Relaxed structures: NaNbO3

Superlattices of NaNbO3 and NaTaO3 were built with (001) interfaces. Each has n planes of Nb and then n of Ta, and n was varied. Each stands free: its atoms and lattice relaxed, so the two kinds of layer share one in-plane lattice. The two pure crystals are given unstrained, in the same structure.

NaNbO3 (Amm2), unstable to distortion according to a learned potential, relaxed in r2SCAN (VASP):
{"group": "Amm2", "cell": {"a": 3.911, "b": 5.604, "c": 5.674}, "sites": [["Na", "2b", 0.5, 0, 0.521], ["Nb", "2a", 0, 0, 0.9967], ["O", "2b", 0.5, 0, 0.953], ["O", "4d", 0, 0.2467, 0.7106]]}

Na2TaNbO6 (Pmm2), 1 + 1 superlattice, unstable to distortion according to a learned potential, relaxed in r2SCAN (VASP):
{"group": "Pmm2", "cell": {"a": 3.929, "b": 5.589, "c": 5.636}, "sites": [["Na", "1c", 0.5, 0, 0.5185], ["Na", "1d", 0.5, 0.5, 0.0093], ["Nb", "1a", 0, 0, 0.9921], ["O", "1c", 0.5, 0, 0.9595], ["O", "1d", 0.5, 0.5, 0.4576], ["O", "2g", 0, 0.2464, 0.7144], ["O", "2g", 0, 0.2536, 0.2141], ["Ta", "1b", 0, 0.5, 0.49]]}

Na2TaNbO6 (Pmm2), 1 + 1 superlattice, unstable to distortion according to a learned potential, relaxed in PBEsol (GPAW):
{"group": "Pmm2", "cell": {"a": 3.924, "b": 5.585, "c": 5.623}, "sites": [["Na", "1c", 0.5, 0, 0.5166], ["Na", "1d", 0.5, 0.5, 0.007], ["Nb", "1a", 0, 0, 0.9928], ["O", "1c", 0.5, 0, 0.9609], ["O", "1d", 0.5, 0.5, 0.457], ["O", "2g", 0, 0.2461, 0.7155], ["O", "2g", 0, 0.2528, 0.2143], ["Ta", "1b", 0, 0.5, 0.4901]]}

Na2TaNbO6 (Pmm2), 2 + 2 superlattice, unstable to distortion according to a learned potential, relaxed in r2SCAN (VASP):
{"group": "Pmm2", "cell": {"a": 3.928, "b": 5.59, "c": 11.273}, "sites": [["Na", "1c", 0.5, 0, 0.2583], ["Na", "1c", 0.5, 0, 0.755], ["Na", "1d", 0.5, 0.5, 0.004], ["Na", "1d", 0.5, 0.5, 0.51], ["Nb", "1a", 0, 0, 0.9961], ["Nb", "1b", 0, 0.5, 0.7463], ["O", "1c", 0.5, 0, 0.4792], ["O", "1c", 0.5, 0, 0.9791], ["O", "1d", 0.5, 0.5, 0.2283], ["O", "1d", 0.5, 0.5, 0.7301], ["O", "2g", 0, 0.2458, 0.3569], ["O", "2g", 0, 0.2472, 0.8575], ["O", "2g", 0, 0.2535, 0.107], ["O", "2g", 0, 0.2535, 0.6073], ["Ta", "1a", 0, 0, 0.4951], ["Ta", "1b", 0, 0.5, 0.2451]]}

Na2TaNbO6 (Pmm2), 2 + 2 superlattice, unstable to distortion according to a learned potential, relaxed in PBEsol (GPAW):
{"group": "Pmm2", "cell": {"a": 3.923, "b": 5.586, "c": 11.248}, "sites": [["Na", "1c", 0.5, 0, 0.2569], ["Na", "1c", 0.5, 0, 0.7551], ["Na", "1d", 0.5, 0.5, 0.0015], ["Na", "1d", 0.5, 0.5, 0.5104], ["Nb", "1a", 0, 0, 0.9962], ["Nb", "1b", 0, 0.5, 0.747], ["O", "1c", 0.5, 0, 0.4794], ["O", "1c", 0.5, 0, 0.9791], ["O", "1d", 0.5, 0.5, 0.2272], ["O", "1d", 0.5, 0.5, 0.7314], ["O", "2g", 0, 0.2458, 0.357], ["O", "2g", 0, 0.2476, 0.8578], ["O", "2g", 0, 0.2525, 0.1068], ["O", "2g", 0, 0.2541, 0.6081], ["Ta", "1a", 0, 0, 0.4955], ["Ta", "1b", 0, 0.5, 0.2447]]}

NaTaO3 (Amm2), unstable to distortion according to a learned potential, relaxed in r2SCAN (VASP):
{"group": "Amm2", "cell": {"a": 3.944, "b": 5.585, "c": 5.6}, "sites": [["Na", "2b", 0.5, 0, 0.501], ["O", "2b", 0.5, 0, 0.9668], ["O", "4d", 0, 0.2472, 0.7199], ["Ta", "2a", 0, 0, 0.9845]]}

NaTaO3 (Amm2), unstable to distortion according to a learned potential, relaxed in PBEsol (GPAW):
{"group": "Amm2", "cell": {"a": 3.947, "b": 5.588, "c": 5.599}, "sites": [["Na", "2b", 0.5, 0, 0.4985], ["O", "2b", 0.5, 0, 0.9679], ["O", "4d", 0, 0.2474, 0.7208], ["Ta", "2a", 0, 0, 0.984]]}
